Crystal record: LiCd2AlSe4 (I-4)

The starting structure is a calculated one from the Alexandria database (agm004786158).

r2SCAN: meta-GGA DFT (our DFT code), gave the structure
HSE06: hybrid DFT (our DFT code), at the r2SCAN geometry
PBEsol: plane-wave DFT (our DFT code), relaxed for itself
SevenNet-l3i5: machine-learned potential, relaxed for itself

Computing times, on virtual CPUs of a shared AMD EPYC server
Method | k-points | One run
r2SCAN (our DFT code) | 6×6×6 | 97 s on 1 CPU
PBEsol (our DFT code) | 6×6×6 | 52 s on 1 CPU
r2SCAN+D4 (our DFT code) | 6×6×6 | 53 s on 1 CPU
HSE06 (our DFT code) | 3×3×3 | 71 s on 1 CPU
DD-r2SCANH (our DFT code) | 3×3×3 | 86 s on 1 CPU
SevenNet-l3i5 | n/a | under 1 s on 1 CPU
One run is the wall time to compute the 8-atom cell from scratch, at fixed geometry with those k-points, plus any analysis of its bands, orbitals and charges, which differs between methods. One run of DD-r2SCANH (our DFT code) leaves out the run for its permittivity.

Band gap (eV): r2SCAN gives 2.21, HSE06 gives 2.65, PBEsol gives 1.64
Formation energy (eV/atom): r2SCAN gives −1.013, PBEsol gives −0.812, SevenNet-l3i5 gives −0.864
Volume per atom (Å³): r2SCAN gives 25.70, PBEsol gives 25.19, SevenNet-l3i5 gives 26.59
Mean static permittivity: r2SCAN gives 8.6, PBEsol gives 9.2
Bulk modulus (GPa): PBEsol gives 45, SevenNet-l3i5 gives 37
Harmonic-mean electron mass (m_e): r2SCAN gives 0.194, PBEsol gives 0.162
Harmonic-mean hole mass (m_e): r2SCAN gives 0.47, PBEsol gives 0.42

In r2SCAN the gap is direct; the valence edge is mainly Se p; the conduction edge is mainly Cd s and Se s. HLE16 in the program VASP disagrees on the harmonic-mean hole mass, giving 0.72 m_e.

At 0 K, r2SCAN finds no imaginary vibration at the zone centre.

The crystal is tetragonal (I-4). Its primitive cell in POSCAR format:
LiCd2AlSe4
1.0
-2.9461 2.9461 5.9215
2.9461 -2.9461 5.9215
2.9461 2.9461 -5.9215
Li Al Se Cd
1 1 4 2
Direct
0 0 0
0.75 0.25 0.5
0.6504 0.1315 0.0392
0.8685 0.9077 0.5189
0.0923 0.6112 0.9608
0.3888 0.3496 0.4811
0.5 0.5 0
0.25 0.75 0.5

Li has 4 Se at 2.52 Å; Al has 4 Se at 2.40 Å; Cd has 4 Se at 2.65 to 2.67 Å.